Relaxed structures: Hf4Se3Te5

One point defect at a time was put into Hf4Se3Te5: Te-on-Se antisite (site 3 of 3); Se interstitial. The perfect cell has 36 atoms. Its lattice was held, and the atoms relaxed.

A neutral Te-on-Se antisite (site 3 of 3) in Hf4Se3Te5 (P3m1), 36-atom cell, relaxed in PBE+D3(BJ) (VASP):
{"group": "P31m", "cell": {"a": 6.597, "c": 25.804}, "sites": [["Hf", "3c", 0, 0.3327, 0.2562], ["Hf", "3c", 0, 0.3333, 0.4996], ["Hf", "3c", 0, 0.3334, 0.7429], ["Hf", "3c", 0, 0.3401, 0.0045], ["Se", "1a", 0, 0, 0.3144], ["Se", "2b", "1/3", "2/3", 0.0637], ["Se", "2b", "1/3", "2/3", 0.3143], ["Se", "3c", 0, 0.6667, 0.6847], ["Te", "1a", 0, 0, 0.073], ["Te", "1a", 0, 0, 0.5704], ["Te", "1a", 0, 0, 0.8149], ["Te", "2b", "1/3", "2/3", 0.5703], ["Te", "2b", "1/3", "2/3", 0.8151], ["Te", "3c", 0, 0.6648, 0.184], ["Te", "3c", 0, 0.6667, 0.4288], ["Te", "3c", 0, 0.6701, 0.9328]]}

A neutral Se interstitial in Hf4Se3Te5 (P3m1), 36-atom cell, relaxed in PBE+D3(BJ) (VASP):
37
Lattice="0 6.597 0 -5.7131 3.2985 0 0 0 25.8038" pbc="T T T"
Hf -1.563 3.356 0.172
Hf -3.588 6.864 0.172
Te -1.607 5.669 1.774
Te -3.602 2.419 1.94
Te -5.419 5.567 1.94
Te -1.806 1.153 4.832
Te -3.701 4.46 4.844
Te -5.618 7.755 4.832
Hf -1.812 3.347 6.69
Hf -5.622 3.351 6.688
Hf -3.72 6.653 6.69
Se -3.721 2.252 8.185
Se -5.623 5.547 8.185
Se -1.814 5.549 8.181
Te -3.887 4.353 11.051
Te -0.078 4.353 11.051
Te -1.982 7.652 11.051
Hf -1.988 3.25 12.869
Hf -3.892 6.548 12.869
Hf -0.084 6.549 12.869
Te -0.09 2.148 14.686
Te -1.994 5.446 14.686
Te -3.898 8.744 14.686
Se -4.068 4.248 17.559
Se -0.265 4.242 17.562
Se -2.172 7.545 17.562
Hf -0.263 6.445 19.042
Hf -2.175 3.149 19.058
Hf -4.073 6.437 19.058
Te -0.292 2.042 20.903
Te -2.155 5.353 20.925
Te -4.091 8.622 20.903
Se -3.135 3.419 23.869
Se -4.32 5.47 23.869
Se -1.679 1.068 24.389
Se -5.628 7.907 24.389
Hf -5.221 3.583 25.639
